Relaxed structures: Mo5S7SeTe2

The amount of I in a sheet of Mo5S7SeTe2 was varied, by putting it in place of one Te atom (site 2 of 2) in cells of 45 and 30 atoms. In each cell the atoms and the in-plane lattice relaxed.

A sheet of Mo5S7SeTe2, relaxed in r2SCAN:
15
Lattice="14.1499 0.0008 0 -0.378 3.2478 0 0 0 17.0607" pbc="T T F"
Te 9.366 1.09 6.531
Se 3.67 0.427 6.793
S 6.27 2.376 6.9
S 0.705 1.728 7.077
S 12.002 3.043 7.145
Mo 5.575 0.649 8.441
Mo 8.114 2.59 8.422
Mo 2.603 1.949 8.518
Mo 11.174 1.3 8.569
Mo 0.076 0.009 8.657
S 9.204 1.071 9.928
S 3.764 0.438 10.001
S 6.292 2.378 9.974
S 0.852 1.745 10.151
Te 11.893 3.03 10.542

A sheet of Mo5S7SeTe2, relaxed in PBEsol:
15
Lattice="13.9362 -0.0005 0 -0.3725 3.2013 0 0 0 17.0607" pbc="T T F"
Te 9.222 1.073 6.533
Se 3.617 0.421 6.788
S 6.183 2.342 6.901
S 0.692 1.703 7.064
S 11.814 2.997 7.122
Mo 5.494 0.639 8.447
Mo 7.999 2.553 8.437
Mo 2.563 1.921 8.517
Mo 0.067 0.008 8.647
Mo 11.004 1.281 8.56
S 3.704 0.431 10.01
S 9.072 1.056 9.95
S 6.198 2.344 9.986
S 0.832 1.719 10.149
Te 11.712 2.985 10.539

A sheet of Mo5S7SeTe2, relaxed in r2SCAN+rVV10:
15
Lattice="14.0927 0.001 0 -0.3764 3.2342 0 0 0 17.0607" pbc="T T F"
Te 9.327 1.085 6.531
Se 3.656 0.425 6.792
S 6.247 2.366 6.899
S 0.702 1.721 7.072
S 11.952 3.03 7.136
Mo 5.553 0.646 8.443
Mo 8.084 2.58 8.426
Mo 2.592 1.941 8.518
Mo 11.129 1.295 8.566
Mo 0.073 0.009 8.654
S 9.169 1.067 9.936
S 3.748 0.436 10.006
S 6.267 2.368 9.98
S 0.847 1.738 10.152
Te 11.843 3.017 10.541

A sheet of Mo5S7SeTe2, relaxed in HSE06:
15
Lattice="13.9936 0.0004 0 -0.3739 3.2126 0 0 0 17.0607" pbc="T T F"
Te 9.262 1.078 6.545
Se 3.63 0.422 6.799
S 6.204 2.35 6.908
S 0.696 1.709 7.078
S 11.866 3.009 7.139
Mo 5.514 0.642 8.444
Mo 8.028 2.562 8.429
Mo 2.575 1.928 8.517
Mo 11.051 1.286 8.566
Mo 0.071 0.008 8.65
S 9.104 1.059 9.934
S 3.722 0.433 9.999
S 6.222 2.352 9.972
S 0.841 1.726 10.141
Te 11.761 2.997 10.529

A sheet of Mo5S7SeTe2, relaxed in HISS:
15
Lattice="13.9536 0.0008 0 -0.3727 3.2027 0 0 0 17.0607" pbc="T T F"
Te 9.235 1.075 6.558
Se 3.62 0.421 6.811
S 6.185 2.343 6.917
S 0.696 1.704 7.088
S 11.834 3 7.149
Mo 5.497 0.64 8.444
Mo 8.004 2.554 8.426
Mo 2.568 1.922 8.517
Mo 11.021 1.283 8.568
Mo 0.073 0.009 8.65
S 9.076 1.056 9.923
S 3.712 0.432 9.99
S 6.203 2.345 9.962
S 0.84 1.721 10.132
Te 11.727 2.988 10.516

I substituting for Te (site 2 of 2) in a sheet of Mo5S7SeTe2, 16.7% I, spin-polarized, relaxed in r2SCAN:
45
Lattice="1.1346 -9.7497 0 13.3936 6.4995 0 0 0 17.0607" pbc="T T F"
I 9.257 1.077 6.291
Te 9.762 -2.181 6.518
Te 9 4.364 6.518
Se 4.412 -6.072 6.8
Se 4.034 -2.827 6.8
Se 3.664 0.426 6.798
S 7.022 -4.124 6.89
S 6.625 -0.887 6.879
S 6.244 2.385 6.879
S 1.837 -8.019 7.098
S 1.457 -4.771 7.107
S 1.081 -1.523 7.098
S 12.758 -3.456 7.167
S 12.377 -0.179 7.179
S 12.006 3.016 7.179
Mo 6.329 -5.85 8.432
Mo 8.867 -3.909 8.409
Mo 5.951 -2.602 8.432
Mo 8.48 -0.656 8.372
Mo 5.585 0.65 8.428
Mo 8.102 2.586 8.372
Mo 3.742 -7.801 8.529
Mo 3.362 -4.55 8.534
Mo 2.985 -1.298 8.529
Mo 11.544 -1.934 8.572
Mo 10.792 4.533 8.572
Mo 0.839 -6.495 8.686
Mo 0.459 -3.235 8.686
Mo 0.081 0.009 8.677
Mo 11.228 1.307 8.673
S 9.947 -5.447 9.904
S 9.565 -2.164 9.904
S 9.202 1.071 9.881
S 4.531 -6.063 10.009
S 7.051 -4.12 9.965
S 4.153 -2.808 10.009
S 6.695 -0.874 9.953
S 3.784 0.44 10.004
S 6.315 2.388 9.953
S 2 -8.009 10.172
S 1.619 -4.752 10.174
S 1.242 -1.495 10.172
Te 12.628 -3.471 10.542
Te 12.299 -0.233 10.601
Te 11.917 3.051 10.601

I substituting for Te (site 2 of 2) in a sheet of Mo5S7SeTe2, 16.7% I, spin-polarized, relaxed in PBEsol:
45
Lattice="1.1176 -9.6031 0 13.1842 6.4009 0 0 0 17.0607" pbc="T T F"
I 9.165 1.067 6.37
Te 9.599 -2.146 6.522
Te 8.849 4.293 6.522
Se 4.352 -5.981 6.79
Se 3.979 -2.782 6.79
Se 3.614 0.421 6.79
S 6.925 -4.061 6.896
S 6.535 -0.867 6.882
S 6.161 2.344 6.882
S 1.806 -7.9 7.076
S 1.435 -4.7 7.081
S 12.546 -3.407 7.145
S 1.062 -1.5 7.076
S 12.18 -0.181 7.14
S 11.813 2.973 7.14
Mo 6.235 -5.765 8.44
Mo 8.741 -3.849 8.434
Mo 5.862 -2.56 8.44
Mo 8.352 -0.645 8.405
Mo 5.502 0.64 8.44
Mo 7.98 2.546 8.405
Mo 3.683 -7.682 8.524
Mo 3.311 -4.481 8.527
Mo 2.938 -1.281 8.524
Mo 11.36 -1.897 8.564
Mo 11.041 1.285 8.632
Mo 10.621 4.455 8.564
Mo 0.815 -6.396 8.664
Mo 0.442 -3.191 8.664
Mo 0.072 0.008 8.66
S 9.802 -5.364 9.938
S 9.426 -2.132 9.938
S 9.066 1.055 9.922
S 4.455 -5.972 10.015
S 6.941 -4.059 9.981
S 4.082 -2.768 10.015
S 6.585 -0.861 9.977
S 3.715 0.432 10.012
S 6.211 2.351 9.977
S 1.956 -7.887 10.163
S 1.582 -4.682 10.165
S 1.21 -1.477 10.163
Te 12.431 -3.42 10.533
Te 12.101 -0.219 10.582
Te 11.727 2.992 10.582

I substituting for Te (site 2 of 2) in a sheet of Mo5S7SeTe2, 16.7% I, spin-polarized, relaxed in r2SCAN+rVV10:
45
Lattice="1.1299 -9.7093 0 13.3369 6.4725 0 0 0 17.0607" pbc="T T F"
I 9.228 1.074 6.299
Te 9.718 -2.171 6.518
Te 8.96 4.345 6.518
Se 4.395 -6.047 6.798
Se 4.019 -2.815 6.798
Se 3.65 0.425 6.796
S 6.994 -4.106 6.889
S 6.6 -0.883 6.879
S 6.221 2.375 6.879
S 1.829 -7.986 7.091
S 1.451 -4.752 7.1
S 1.076 -1.517 7.091
S 12.702 -3.442 7.158
S 12.324 -0.18 7.167
S 11.953 3.005 7.167
Mo 6.303 -5.826 8.435
Mo 8.833 -3.893 8.414
Mo 5.927 -2.591 8.435
Mo 8.448 -0.653 8.378
Mo 5.563 0.647 8.431
Mo 8.072 2.575 8.378
Mo 3.726 -7.768 8.529
Mo 3.348 -4.531 8.533
Mo 2.972 -1.293 8.529
Mo 11.494 -1.925 8.569
Mo 10.744 4.513 8.569
Mo 0.832 -6.468 8.681
Mo 0.454 -3.223 8.681
Mo 0.078 0.009 8.673
Mo 11.179 1.301 8.664
S 9.908 -5.425 9.914
S 9.527 -2.155 9.914
S 9.166 1.067 9.892
S 4.511 -6.038 10.014
S 7.022 -4.103 9.972
S 4.134 -2.797 10.014
S 6.667 -0.87 9.96
S 3.767 0.438 10.008
S 6.289 2.377 9.96
S 1.988 -7.976 10.172
S 1.609 -4.733 10.174
S 1.233 -1.49 10.172
Te 12.573 -3.457 10.539
Te 12.244 -0.231 10.598
Te 11.864 3.036 10.598

I substituting for Te (site 2 of 2) in a sheet of Mo5S7SeTe2, 16.7% I, spin-polarized, relaxed in HSE06:
45
Lattice="1.1228 -9.6484 0 13.2417 6.4305 0 0 0 17.0607" pbc="T T F"
I 9.136 1.063 6.306
Te 9.654 -2.157 6.531
Te 8.901 4.317 6.531
Se 4.363 -6.009 6.808
Se 3.989 -2.798 6.808
Se 3.622 0.422 6.804
S 6.944 -4.081 6.895
S 6.554 -0.879 6.888
S 6.177 2.36 6.888
S 1.816 -7.936 7.101
S 1.439 -4.722 7.11
S 1.068 -1.508 7.101
S 12.615 -3.422 7.159
S 12.233 -0.178 7.173
S 11.866 2.982 7.173
Mo 6.26 -5.789 8.435
Mo 8.771 -3.869 8.411
Mo 5.886 -2.576 8.435
Mo 8.394 -0.647 8.375
Mo 5.522 0.643 8.43
Mo 8.021 2.558 8.375
Mo 3.701 -7.72 8.53
Mo 3.325 -4.503 8.534
Mo 2.953 -1.285 8.53
Mo 11.414 -1.919 8.569
Mo 10.668 4.489 8.569
Mo 0.826 -6.429 8.681
Mo 0.45 -3.202 8.681
Mo 0.076 0.009 8.672
Mo 11.095 1.291 8.67
S 9.837 -5.392 9.905
S 9.459 -2.142 9.905
S 6.623 -0.864 9.948
S 9.098 1.059 9.895
S 6.248 2.361 9.948
S 4.482 -6.001 10.007
S 6.974 -4.078 9.962
S 4.107 -2.779 10.007
S 3.742 0.435 10.002
S 1.976 -7.927 10.164
S 1.598 -4.704 10.166
S 1.226 -1.48 10.164
Te 12.484 -3.437 10.527
Te 12.158 -0.232 10.588
Te 11.78 3.018 10.588

I substituting for Te (site 2 of 2) in a sheet of Mo5S7SeTe2, 16.7% I, spin-polarized, relaxed in HISS:
45
Lattice="1.1197 -9.6214 0 13.2013 6.4122 0 0 0 17.0607" pbc="T T F"
I 9.104 1.059 6.306
Te 9.625 -2.154 6.543
Te 8.873 4.306 6.543
Se 4.349 -5.992 6.82
Se 3.976 -2.79 6.82
Se 3.61 0.42 6.816
S 6.92 -4.071 6.903
S 6.532 -0.877 6.896
S 6.157 2.354 6.896
S 1.813 -7.913 7.111
S 1.435 -4.709 7.122
S 1.067 -1.504 7.111
S 12.58 -3.412 7.165
S 12.197 -0.179 7.185
S 11.83 2.975 7.185
Mo 6.24 -5.773 8.435
Mo 8.741 -3.859 8.407
Mo 5.867 -2.569 8.435
Mo 8.369 -0.648 8.372
Mo 5.505 0.641 8.429
Mo 7.996 2.552 8.372
Mo 3.691 -7.699 8.53
Mo 3.315 -4.49 8.535
Mo 2.944 -1.281 8.53
Mo 11.38 -1.921 8.569
Mo 10.635 4.483 8.569
Mo 0.825 -6.411 8.682
Mo 0.45 -3.192 8.682
Mo 0.078 0.009 8.672
Mo 11.062 1.287 8.675
S 9.806 -5.375 9.894
S 9.429 -2.138 9.894
S 6.604 -0.861 9.937
S 9.07 1.056 9.886
S 6.23 2.355 9.937
S 4.469 -5.984 9.999
S 6.951 -4.067 9.953
S 4.095 -2.771 9.999
S 3.732 0.434 9.994
S 1.972 -7.905 10.155
S 1.595 -4.69 10.157
S 1.224 -1.475 10.155
Te 12.448 -3.427 10.518
Te 12.122 -0.236 10.578
Te 11.743 3.013 10.578

I substituting for Te (site 2 of 2) in a sheet of Mo5S7SeTe2, 25% I, spin-polarized, relaxed in PBEsol:
30
Lattice="13.9161 -0.0068 0 -0.7469 6.4082 0 0 0 17.0607" pbc="T T F"
I 9.241 1.047 6.398
Te 8.829 4.268 6.513
Se 3.62 0.423 6.802
Se 3.234 3.624 6.797
S 6.174 2.344 6.91
S 5.789 5.542 6.906
S 0.693 1.705 7.068
S 11.797 3.002 7.129
S 0.322 4.91 7.071
S 11.425 6.19 7.12
Mo 7.615 5.752 8.429
Mo 5.499 0.641 8.459
Mo 2.559 1.921 8.53
Mo 7.985 2.562 8.453
Mo 5.112 3.842 8.453
Mo 2.187 5.127 8.53
Mo 0.066 0.008 8.65
Mo 10.992 1.27 8.553
Mo 10.584 4.481 8.555
Mo -0.305 3.213 8.65
S 9.06 1.052 9.938
S 3.705 0.432 10.022
S 6.197 2.357 10
S 3.328 3.635 10.022
S 8.663 4.264 9.96
S 5.831 5.54 9.993
S 0.822 1.72 10.158
S 0.451 4.925 10.158
Te 11.682 2.982 10.537
Te 11.309 6.187 10.537

I substituting for Te (site 2 of 2) in a sheet of Mo5S7SeTe2, 25% I, spin-polarized, relaxed in r2SCAN+rVV10:
30
Lattice="14.0911 -0.0016 0 -0.7539 6.4776 0 0 0 17.0607" pbc="T T F"
I 9.239 1.075 6.301
Te 8.97 4.326 6.518
Se 3.645 0.425 6.801
Se 3.258 3.661 6.799
S 6.22 2.371 6.875
S 5.844 5.599 6.875
S 0.697 1.722 7.104
S 0.321 4.962 7.102
S 11.953 3.015 7.178
S 11.571 6.288 7.177
Mo 5.561 0.647 8.431
Mo 8.069 2.573 8.377
Mo 5.173 3.885 8.428
Mo 7.69 5.826 8.376
Mo 2.597 1.943 8.535
Mo 2.221 5.183 8.535
Mo 10.743 4.533 8.575
Mo 0.08 0.006 8.689
Mo 11.175 1.3 8.66
Mo -0.297 3.251 8.688
S 9.163 1.066 9.892
S 8.766 4.303 9.895
S 3.769 0.439 10.013
S 6.288 2.381 9.958
S 3.387 3.676 10.014
S 5.913 5.604 9.958
S 0.859 1.741 10.181
S 0.487 4.981 10.182
Te 11.855 3.036 10.593
Te 11.481 6.245 10.594
